Computed properties of InGaAl2B2Sb6 (Cm)

InGaAl2B2Sb6 was derived from InAlBAs3 (P3m1; itself made from AlAs by substitution) by replacing As by Sb, then replacing 50% of the In by Ga in an ordered pattern.

How was it computed?
The DFT code relaxed the cell in r2SCAN, with the DFT code's soft PAW datasets, plane waves to 500 eV, Gaussian smearing of 0.1 eV. A copy was also relaxed with PBEsol.

Computing times, on virtual CPUs of a shared AMD EPYC server
Method | k-points | One run
r2SCAN | 7×7×7 | 2.8 min on 2 CPUs
PBEsol | 7×7×7 | 3 min on 1 CPU
r2SCAN+SOC | 7×7×7 | 3.4 min on 6 CPUs
HSE06 | 7×7×7 | 1.7 min on 16 CPUs
HISS | 7×7×7 | 95 s on 16 CPUs
One run is the wall time to compute the 12-atom cell from scratch, at fixed geometry with those k-points, plus any analysis of its bands, orbitals and charges, which differs between methods.

The hardness isn't simulated, but is estimated as 0.151 times the shear modulus, by Teter's empirical rule. In tests on known covalent crystals, that was typically within 20% of the measured hardness, and at times 50% off. It leaves out the hardening of real samples by alloying, dopants and other defects.

Where are the atoms?
The crystal is monoclinic (Cm). Its primitive cell in extended XYZ format, in Å:
12
Lattice="-4.1839 0 0 0 7.2678 0.0007 2.0919 -3.6349 -10.451" pbc="T T T"
B 0 0.006 -0.071
B -2.092 3.633 -0.069
Al -2.092 6.038 -3.366
Al 0 2.434 -3.347
Sb 0 -2.428 -9.791
Sb -2.092 1.215 -9.879
Sb -2.092 -1.305 -6.037
Sb 0 2.524 -5.975
Sb -2.092 3.626 -2.35
Sb 0 0.006 -2.379
Ga 0 -2.423 -7.106
In -2.092 1.204 -7.107

What is known of its stability?
At 0 K, r2SCAN finds no imaginary vibration at the zone centre. In r2SCAN it is unstable against its elements.

What does the calculation predict?
Formation energy (eV/atom): r2SCAN gives 0.138, PBEsol gives 0.243
Volume per atom (Å³): r2SCAN gives 26.48, PBEsol gives 26.03
Bulk modulus (GPa): PBEsol gives 59
Vickers hardness estimate (GPa): PBEsol gives 4.7

It has no band gap in r2SCAN. It has none in HSE06 either.